Relaxed structures: AuAl

Films of AuAl with (010) faces were cut to different thicknesses. Each has the bulk's composition, and bare surfaces. The in-plane lattice was held at the bulk's, and all atoms relaxed.

AuAl (Pnma), relaxed in LDA+SOC (our DFT code):
{"group": "Pnma", "cell": {"a": 5.954, "b": 3.658, "c": 6.071}, "sites": [["Al", "4c", 0.1743, 0.25, 0.9172], ["Au", "4c", 0.0102, 0.25, 0.3157]]}

AuAl (Pnma), relaxed in r2SCAN+SOC (our DFT code):
{"group": "Pnma", "cell": {"a": 6.039, "b": 3.672, "c": 6.18}, "sites": [["Al", "4c", 0.1748, 0.25, 0.9202], ["Au", "4c", 0.0076, 0.25, 0.3137]]}

The (010) surface of AuAl (Pnma), 3.5 Å film, relaxed in r2SCAN (our DFT code):
8
Lattice="6.1754 0 0 0 6.298 0 0 0 14.7599" pbc="T T F"
Al 1.167 0.298 6.674
Al 4.255 2.851 6.674
Au 0.066 4.381 6.689
Au 3.154 5.066 6.689
Au 3.021 1.232 8.071
Au 6.109 1.917 8.071
Al 1.921 3.447 8.086
Al 5.009 6 8.086

The (010) surface of AuAl (Pnma), 3.5 Å film, relaxed in PBEsol (GPAW):
8
Lattice="6.1819 0 0 0 6.2923 0 0 0 14.7599" pbc="T T F"
Al 1.168 0.314 6.657
Al 4.259 2.832 6.657
Au 0.071 4.376 6.668
Au 3.162 5.063 6.668
Au 3.019 1.23 8.092
Au 6.11 1.917 8.092
Al 1.922 3.46 8.103
Al 5.013 5.978 8.103

The (010) surface of AuAl (Pnma), 3.5 Å film, relaxed in LDA+SOC (our DFT code):
8
Lattice="5.9511 0 0 0 6.0662 0 0 0 14.7599" pbc="T T F"
Al 1.107 0.383 6.571
Al 4.082 2.65 6.571
Au 0.085 4.21 6.629
Au 3.06 4.89 6.629
Au 2.891 1.177 8.131
Au 5.866 1.857 8.131
Al 1.869 3.416 8.189
Al 4.845 5.684 8.189

The (010) surface of AuAl (Pnma), 3.5 Å film, relaxed in r2SCAN+SOC (our DFT code):
8
Lattice="6.0388 0 0 0 6.1802 0 0 0 14.7599" pbc="T T F"
Al 1.129 0.358 6.612
Al 4.148 2.732 6.612
Au 0.074 4.292 6.626
Au 3.094 4.978 6.626
Au 2.945 1.202 8.133
Au 5.964 1.888 8.133
Al 1.89 3.448 8.148
Al 4.91 5.822 8.148

The (010) surface of AuAl (Pnma), 5.3 Å film, relaxed in r2SCAN (our DFT code):
12
Lattice="6.1754 0 0 0 6.298 0 0 0 16.5198" pbc="T T F"
Al 1.126 0.337 6.631
Al 4.213 2.812 6.631
Au 0.062 4.363 6.605
Au 3.15 5.084 6.605
Au 3.037 1.223 8.26
Au 6.124 1.926 8.26
Al 1.913 3.592 8.26
Al 5.001 5.855 8.26
Al 1.126 0.337 9.888
Al 4.213 2.812 9.888
Au 0.062 4.363 9.915
Au 3.15 5.084 9.915

The (010) surface of AuAl (Pnma), 5.3 Å film, relaxed in PBEsol (GPAW):
12
Lattice="6.1819 0 0 0 6.2923 0 0 0 16.5198" pbc="T T F"
Al 1.128 0.346 6.621
Al 4.219 2.8 6.621
Au 0.066 4.355 6.599
Au 3.157 5.084 6.599
Au 3.031 1.222 8.26
Au 6.122 1.924 8.26
Al 1.913 3.597 8.26
Al 5.004 5.842 8.26
Al 1.128 0.346 9.898
Al 4.219 2.8 9.898
Au 0.066 4.355 9.921
Au 3.157 5.084 9.921

The (010) surface of AuAl (Pnma), 5.3 Å film, relaxed in LDA+SOC (our DFT code):
12
Lattice="5.9511 0 0 0 6.0662 0 0 0 16.5198" pbc="T T F"
Al 1.064 0.402 6.544
Al 4.039 2.631 6.544
Au 0.077 4.182 6.561
Au 3.052 4.918 6.561
Au 2.909 1.167 8.26
Au 5.885 1.866 8.26
Al 1.869 3.518 8.26
Al 4.845 5.581 8.26
Al 1.064 0.402 9.976
Al 4.039 2.631 9.976
Au 0.077 4.182 9.958
Au 3.052 4.918 9.958

The (010) surface of AuAl (Pnma), 5.3 Å film, relaxed in r2SCAN+SOC (our DFT code):
12
Lattice="6.0388 0 0 0 6.1802 0 0 0 16.5198" pbc="T T F"
Al 1.084 0.378 6.571
Al 4.104 2.712 6.571
Au 0.07 4.268 6.554
Au 3.09 5.002 6.554
Au 2.965 1.195 8.26
Au 5.984 1.895 8.26
Al 1.889 3.569 8.26
Al 4.908 5.701 8.26
Al 1.084 0.378 9.949
Al 4.104 2.712 9.949
Au 0.07 4.268 9.966
Au 3.09 5.002 9.966

The (010) surface of AuAl (Pnma), 7.0 Å film, relaxed in r2SCAN (our DFT code):
16
Lattice="6.1754 0 0 0 6.298 0 0 0 18.2796" pbc="T T F"
Al 1.166 0.342 6.614
Al 4.254 2.807 6.614
Au 0.123 4.358 6.618
Au 3.211 5.089 6.618
Au 3.077 1.211 8.186
Au 6.165 1.938 8.186
Al 1.972 3.595 8.264
Al 5.06 5.852 8.264
Al 1.115 0.446 10.016
Al 4.203 2.703 10.016
Au 0.011 4.36 10.094
Au 3.098 5.087 10.094
Au 2.964 1.209 11.662
Au 6.052 1.94 11.662
Al 1.922 3.491 11.666
Al 5.01 5.956 11.666

The (010) surface of AuAl (Pnma), 7.0 Å film, relaxed in PBEsol (GPAW):
16
Lattice="6.1819 0 0 0 6.2923 0 0 0 18.2796" pbc="T T F"
Al 1.156 0.352 6.615
Al 4.247 2.795 6.615
Au 0.115 4.351 6.616
Au 3.206 5.088 6.616
Au 3.059 1.204 8.202
Au 6.15 1.942 8.202
Al 1.964 3.594 8.269
Al 5.055 5.844 8.269
Al 1.127 0.448 10.01
Al 4.218 2.698 10.01
Au 0.032 4.351 10.078
Au 3.123 5.088 10.078
Au 2.976 1.204 11.663
Au 6.067 1.942 11.663
Al 1.935 3.498 11.664
Al 5.026 5.941 11.664

The (010) surface of AuAl (Pnma), 7.0 Å film, relaxed in LDA+SOC (our DFT code):
16
Lattice="5.9511 0 0 0 6.0662 0 0 0 18.2796" pbc="T T F"
Al 1.079 0.41 6.467
Al 4.055 2.623 6.467
Au 0.117 4.186 6.535
Au 3.093 4.913 6.535
Au 2.932 1.152 8.175
Au 5.908 1.881 8.175
Al 1.909 3.531 8.253
Al 4.884 5.569 8.253
Al 1.067 0.498 10.027
Al 4.042 2.535 10.027
Au 0.043 4.185 10.105
Au 3.019 4.914 10.105
Au 2.858 1.153 11.744
Au 5.834 1.88 11.744
Al 1.896 3.443 11.813
Al 4.872 5.656 11.813

The (010) surface of AuAl (Pnma), 7.0 Å film, relaxed in r2SCAN+SOC (our DFT code):
16
Lattice="6.0388 0 0 0 6.1802 0 0 0 18.2796" pbc="T T F"
Al 1.114 0.39 6.49
Al 4.133 2.701 6.49
Au 0.123 4.272 6.53
Au 3.142 4.998 6.53
Au 2.998 1.183 8.166
Au 6.018 1.907 8.166
Al 1.939 3.578 8.245
Al 4.958 5.692 8.245
Al 1.081 0.488 10.035
Al 4.1 2.602 10.035
Au 0.021 4.273 10.114
Au 3.041 4.997 10.114
Au 2.896 1.182 11.75
Au 5.916 1.908 11.75
Al 1.906 3.48 11.789
Al 4.925 5.791 11.789

The (010) surface of AuAl (Pnma), 8.8 Å film, relaxed in r2SCAN (our DFT code):
20
Lattice="6.1754 0 0 0 6.298 0 0 0 20.0395" pbc="T T F"
Al 1.139 0.338 6.614
Al 4.226 2.811 6.614
Au 0.088 4.365 6.586
Au 3.176 5.082 6.586
Au 3.037 1.202 8.178
Au 6.124 1.947 8.178
Al 1.945 3.59 8.236
Al 5.033 5.856 8.236
Al 1.084 0.486 10.02
Al 4.171 2.663 10.02
Au 6.174 4.334 10.02
Au 3.086 5.113 10.02
Al 1.945 3.59 11.804
Al 5.033 5.856 11.804
Au 3.037 1.202 11.861
Au 6.124 1.947 11.861
Al 1.139 0.338 13.426
Al 4.226 2.811 13.426
Au 0.088 4.365 13.454
Au 3.176 5.082 13.454

The (010) surface of AuAl (Pnma), 8.8 Å film, relaxed in PBEsol (GPAW):
20
Lattice="6.1819 0 0 0 6.2923 0 0 0 20.0395" pbc="T T F"
Al 1.136 0.348 6.618
Al 4.227 2.799 6.618
Au 0.092 4.355 6.59
Au 3.183 5.084 6.59
Au 3.026 1.197 8.196
Au 6.117 1.95 8.196
Al 1.946 3.592 8.249
Al 5.037 5.847 8.249
Al 1.093 0.484 10.02
Al 4.184 2.663 10.02
Au 0.022 4.321 10.02
Au 3.113 5.117 10.02
Au 3.026 1.197 11.843
Au 6.117 1.95 11.843
Al 1.946 3.592 11.791
Al 5.037 5.847 11.791
Al 1.136 0.348 13.421
Al 4.227 2.799 13.421
Au 0.092 4.355 13.45
Au 3.183 5.084 13.45

The (010) surface of AuAl (Pnma), 8.8 Å film, relaxed in LDA+SOC (our DFT code):
20
Lattice="5.9511 0 0 0 6.0662 0 0 0 20.0395" pbc="T T F"
Al 1.068 0.4 6.463
Al 4.043 2.633 6.463
Au 0.098 4.18 6.486
Au 3.074 4.919 6.486
Au 2.909 1.149 8.151
Au 5.885 1.884 8.151
Al 1.894 3.528 8.199
Al 4.87 5.571 8.199
Al 1.037 0.52 10.02
Al 4.013 2.513 10.02
Au 0.033 4.143 10.02
Au 3.009 4.956 10.02
Al 1.894 3.528 11.84
Al 4.87 5.571 11.84
Au 2.909 1.149 11.888
Au 5.885 1.884 11.888
Al 1.068 0.4 13.577
Al 4.043 2.633 13.577
Au 0.098 4.18 13.554
Au 3.074 4.919 13.554

The (010) surface of AuAl (Pnma), 8.8 Å film, relaxed in r2SCAN+SOC (our DFT code):
20
Lattice="6.0388 0 0 0 6.1802 0 0 0 20.0395" pbc="T T F"
Al 1.095 0.378 6.491
Al 4.115 2.712 6.491
Au 0.092 4.271 6.476
Au 3.112 4.999 6.476
Au 2.966 1.178 8.142
Au 5.985 1.912 8.142
Al 1.915 3.574 8.19
Al 4.934 5.697 8.19
Al 1.052 0.51 10.02
Al 4.071 2.58 10.02
Au 0.014 4.237 10.02
Au 3.034 5.033 10.02
Al 1.915 3.574 11.85
Al 4.934 5.697 11.85
Au 2.966 1.178 11.898
Au 5.985 1.912 11.898
Al 1.095 0.378 13.549
Al 4.115 2.712 13.549
Au 0.092 4.271 13.563
Au 3.112 4.999 13.563
